Orthorhombic W2Ni2AgAu from first principles

W2Ni2AgAu was modelled from WPtAg (P4/nmm) by replacing 50% of the Ag by Au in an ordered pattern, then replacing Pt by Ni.

Method
Structure relaxed by r2SCAN in the program VASP. Relaxed separately: PBEsol (VASP) and the machine-learned potential MACE-MPA-0.

Computing times, on virtual CPUs of a shared Intel Xeon server
Method | k-points | One run
r2SCAN (VASP) | 8×8×8 | 3.6 min on 16 CPUs
PBEsol (VASP) | 8×8×8 | 2.4 min on 8 CPUs
MACE-MPA-0 | n/a | under 1 s on 1 CPU
One run is the wall time to compute the 12-atom cell from scratch, at fixed geometry with those k-points, plus any analysis of its bands, orbitals and charges, which differs between methods.

The properties listed below are for a state with no moment on Ni. The density of states is a broadened average over interpolated bands, and can be 20% or more from the value at the Fermi level itself.

Structure
The crystal is orthorhombic, Imma (No. 74), with a = 3.838 Å, b = 3.848 Å, c = 23.663 Å. Its sites are Au 4e (0, 3/4, 0.2003); Ag 4e (0, 1/4, 0.2965); W 4e (0, 3/4, 0.0473), 4e (0, 1/4, 0.4528); Ni 4e (0, 1/4, 0.6203), 4e (0, 1/4, 0.1202).

Properties
Property | r2SCAN | PBEsol | MACE-MPA-0
Formation energy (eV/atom) | 0.092 | 0.045 | 0.071
Volume per atom (Å³) | 14.56 | 14.25 | 15.02
Bulk modulus (GPa) | n/a | n/a | 177
Density of states within 0.4 eV of E_F (states/eV per atom) | 0.49 | 0.51 | n/a

It has no band gap in r2SCAN, and the states at the Fermi level are mainly Ni d and W d. The force field EAM has no result, as it relaxes the crystal to another structure.

Stability
At 0 K, MACE-MPA-0 finds no imaginary vibration in a supercell of 48 atoms. In r2SCAN it is unstable against its elements.